Tetragonal SrCd4 from first principles

This crystal was derived from SrGa4 (I4/mmm) by replacing Ga by Cd.

Our DFT code relaxed the cell in PBEsol, with our DFT code's soft PAW datasets, plane waves to 420 eV, Gaussian smearing of 0.1 eV. A copy was also relaxed with the machine-learned potential MACE-MPA-0.

Computing times, on virtual CPUs of a shared Intel Xeon (Granite Rapids) server
Method | k-points | One run
PBEsol (our DFT code) | 8×8×8 | 18 s on 1 CPU
r2SCAN (our DFT code) | 8×8×8 | 47 s on 1 CPU
MACE-MPA-0 | n/a | under 1 s on 1 CPU
One run is the wall time to compute the 5-atom cell from scratch, at fixed geometry with those k-points, plus any analysis of its bands, orbitals and charges, which differs between methods.

PBEsol: This metal's shear constants change too much with the k-mesh or smearing to give. The plasma energy is the unscreened one, from the bands' slopes on the Fermi surface, which was sampled on a fine grid of its own, and not on the k-mesh. It is not the plasmon's energy, which is shifted by transitions between bands. Among metals that have been measured, Drude fits to optical data mostly come within 10% of such values for simple and noble metals. They are up to about 40% lower for transition metals and their compounds, and lower still for strongly correlated ones. The mean over directions is a root mean square. The product ρλ of resistivity and mean free path follows from the Fermi surface alone, which was sampled on a fine grid of its own, and not on the k-mesh. It assumes one mean free path λ for all electrons, and gives neither ρ nor λ by itself. The smaller it is, the less resistivity a thin film's or wire's surfaces add. As a guide to real films it is rough: among metals that have been measured, fits to resistivity against thickness match it for some, and are larger for most, at times tenfold. The mean over directions is a harmonic one.

Method | Formation energy (eV/atom) | Volume per atom (Å³) | Drude plasma energy (mean over directions), in eV | Resistivity times mean free path, ρλ (mean over directions), in 10⁻¹⁶ Ω m²
PBEsol | −0.243 | 25.76 | 6.41 | 11.0
MACE-MPA-0 | −0.249 | 27.96 | n/a | n/a

It has no band gap in PBEsol.

At 0 K, PBEsol in the program VASP finds no imaginary vibration at the zone centre.

data_SrCd4
_symmetry_space_group_name_H-M 'I4/mmm'
_symmetry_Int_Tables_number 139
_cell_length_a 4.526
_cell_length_b 4.526
_cell_length_c 12.575
_cell_angle_alpha 90
_cell_angle_beta 90
_cell_angle_gamma 90
loop_
_atom_site_label
_atom_site_fract_x
_atom_site_fract_y
_atom_site_fract_z
Cd1 0 0 0.3904
Cd2 0 0.5 0.25
Sr1 0 0 0